Relaxed structures: Ga4SeS3

One point defect at a time was put into strained Ga4SeS3: S vacancy (site 2 of 3); Se vacancy. The perfect cell has 32 atoms. Its lattice was held, and the atoms relaxed.

Ga4SeS3 (P3m1), under -2.4% of biaxial strain in the (0001) plane, relaxed in PBE+D3(BJ) (GPAW):
{"group": "P3m1", "cell": {"a": 3.546, "c": 15.806}, "sites": [["Ga", "1a", 0, 0, 0.6679], ["Ga", "1a", 0, 0, 0.8226], ["Ga", "1b", "1/3", "2/3", 0.1748], ["Ga", "1b", "1/3", "2/3", 0.3298], ["S", "1a", 0, 0, 0.1031], ["S", "1a", 0, 0, 0.4012], ["S", "1b", "1/3", "2/3", 0.5963], ["Se", "1b", "1/3", "2/3", 0.9044]]}

A neutral S vacancy (site 2 of 3) in Ga4SeS3 (P3m1), under -2.4% of biaxial strain in the (0001) plane, 32-atom cell, relaxed in PBE+D3(BJ) (GPAW):
{"group": "P3m1", "cell": {"a": 7.093, "c": 15.806}, "sites": [["Ga", "1a", 0, 0, 0.6687], ["Ga", "1a", 0, 0, 0.8235], ["Ga", "1b", "1/3", "2/3", 0.1711], ["Ga", "1b", "1/3", "2/3", 0.3258], ["Ga", "3d", 0.3014, 0.1507, 0.171], ["Ga", "3d", 0.3273, 0.1637, 0.3282], ["Ga", "3d", 0.5002, 0.0003, 0.8249], ["Ga", "3d", 0.5002, 0.0004, 0.6699], ["S", "1a", 0, 0, 0.4043], ["S", "1b", "1/3", "2/3", 0.5983], ["S", "3d", 0.0004, 0.5002, 0.3977], ["S", "3d", 0.3341, 0.1671, 0.5978], ["S", "3d", 0.5018, 0.0036, 0.1033], ["Se", "1b", "1/3", "2/3", 0.9063], ["Se", "3d", 0.3316, 0.1658, 0.9067]]}

A neutral Se vacancy in Ga4SeS3 (P3m1), under -2.4% of biaxial strain in the (0001) plane, 32-atom cell, relaxed in PBE+D3(BJ) (GPAW):
{"group": "P3m1", "cell": {"a": 7.093, "c": 15.806}, "sites": [["Ga", "1a", 0, 0, 0.174], ["Ga", "1a", 0, 0, 0.3291], ["Ga", "1c", "2/3", "1/3", 0.6706], ["Ga", "1c", "2/3", "1/3", 0.8247], ["Ga", "3d", 0.0002, 0.5001, 0.1727], ["Ga", "3d", 0.0003, 0.5001, 0.3281], ["Ga", "3d", 0.1456, 0.2913, 0.8264], ["Ga", "3d", 0.1631, 0.3262, 0.6697], ["S", "1a", 0, 0, 0.5925], ["S", "1c", "2/3", "1/3", 0.1014], ["S", "1c", "2/3", "1/3", 0.3995], ["S", "3d", 0.0007, 0.5004, 0.5998], ["S", "3d", 0.1659, 0.3319, 0.1011], ["S", "3d", 0.167, 0.334, 0.3999], ["Se", "3d", 0.0036, 0.5018, 0.9037]]}
